Crystal record: CdZn4S4Te (R3m)

The starting structure is that of ZnS (R3m), with 1/5 of the Zn replaced by Cd and 1/5 of the S replaced by Te in one ordered arrangement.

Method
The geometry is from PBE (VASP, 450 eV cutoff) under symmetry constraints. Values from the machine-learned potential PET-OMAD-S+D3(BJ) follow a separate relaxation.

Computing times, on virtual CPUs of a shared server
Method | k-points | One run
PBE (VASP) | 7×7×7 | 7.9 min on 1 CPU
PET-OMAD-S+D3(BJ) | n/a | under 1 s on 1 CPU
One run is the wall time to compute the 10-atom cell from scratch, at fixed geometry with those k-points, plus any analysis of its bands, orbitals and charges, which differs between methods.

Spin-orbit coupling is left out of the properties listed below, though the crystal holds Te. The formation energy's elemental references include the S8 molecule.

Structure
The crystal is trigonal (R3m). Its primitive cell in fractional coordinates:
a, b, c = 4.019, 4.019, 16.682 Å; α, β, γ = 90°, 96.92°, 120°
S 0.6224 0.3112 0.9336
S 0.8322 0.9161 0.7482
S 0.0418 0.5209 0.5627
S 0.0993 0.0496 0.1489
Zn 0.5274 0.2637 0.7911
Zn 0.737 0.8685 0.6055
Zn 0.9473 0.4737 0.421
Zn 0.4614 0.7307 0.1922
Cd 0.9958 0.9979 0.9938
Te 0.5687 0.7844 0.3531

Stability
At 0 K, PBE finds no imaginary vibration at the zone centre, though PET-OMAD-S+D3(BJ) finds it unstable, with imaginary vibration in a supercell of 40 atoms (down to 30i cm⁻¹).

Properties
Band gap (eV): PBE gives 0.11
Formation energy (eV/atom): PBE gives −0.647, PET-OMAD-S+D3(BJ) gives −0.668
Volume per atom (Å³): PBE gives 23.11, PET-OMAD-S+D3(BJ) gives 21.28
Bulk modulus (GPa): PBE gives 58, PET-OMAD-S+D3(BJ) gives 69

The PBE gap is so narrow that the bands may be crossed or inverted. The force field Stillinger-Weber disagrees on the bulk modulus, giving 97 GPa.